Relaxed structures: CsRbPdBr5Cl

In CsRbPdBr5Cl, every Cl atom was replaced by F or I. Each began in the structure of CsRbPdBr5Cl, and the atoms and the lattice relaxed within its symmetry.

CsRbPdBr5Cl (Imm2), relaxed in rev-vdW-DF2 (CP2K):
{"group": "Imm2", "cell": {"a": 7.347, "b": 7.397, "c": 10.565}, "sites": [["Br", "2a", 0, 0, 0.7648], ["Br", "8e", 0.2424, 0.2414, 0.001], ["Cl", "2a", 0, 0, 0.2274], ["Cs", "2b", 0, 0.5, 0.7514], ["Pd", "2a", 0, 0, 0.0019], ["Rb", "2b", 0, 0.5, 0.2505]]}

CsRbPdBr5F (Imm2), relaxed in PBEsol (GPAW):
{"group": "Imm2", "cell": {"a": 7.196, "b": 7.337, "c": 10.431}, "sites": [["Br", "2a", 0, 0, 0.2298], ["Br", "8e", 0.2419, 0.2387, 0.9941], ["Cs", "2b", 0, 0.5, 0.244], ["F", "2a", 0, 0, 0.806], ["Pd", "2a", 0, 0, 0.9964], ["Rb", "2b", 0, 0.5, 0.7476]]}

CsRbPdBr5F (Imm2), relaxed in rev-vdW-DF2 (CP2K):
{"group": "Imm2", "cell": {"a": 7.254, "b": 7.396, "c": 10.516}, "sites": [["Br", "2a", 0, 0, 0.2311], ["Br", "8e", 0.244, 0.2413, 0.9943], ["Cs", "2b", 0, 0.5, 0.2444], ["F", "2a", 0, 0, 0.8045], ["Pd", "2a", 0, 0, 0.9957], ["Rb", "2b", 0, 0.5, 0.7472]]}

CsRbPdIBr5 (Imm2), relaxed in PBEsol (GPAW):
{"group": "Imm2", "cell": {"a": 7.564, "b": 7.648, "c": 10.257}, "sites": [["Br", "2a", 0, 0, 0.2462], ["Br", "8e", 0.2319, 0.2297, 0.0013], ["Cs", "2b", 0, 0.5, 0.7527], ["I", "2a", 0, 0, 0.7432], ["Pd", "2a", 0, 0, 0.0016], ["Rb", "2b", 0, 0.5, 0.2512]]}

CsRbPdIBr5 (Imm2), relaxed in rev-vdW-DF2 (CP2K):
{"group": "Imm2", "cell": {"a": 7.625, "b": 7.71, "c": 10.403}, "sites": [["Br", "2a", 0, 0, 0.2475], ["Br", "8e", 0.234, 0.2318, 0.001], ["Cs", "2b", 0, 0.5, 0.7527], ["I", "2a", 0, 0, 0.7421], ["Pd", "2a", 0, 0, 0.0019], ["Rb", "2b", 0, 0.5, 0.252]]}
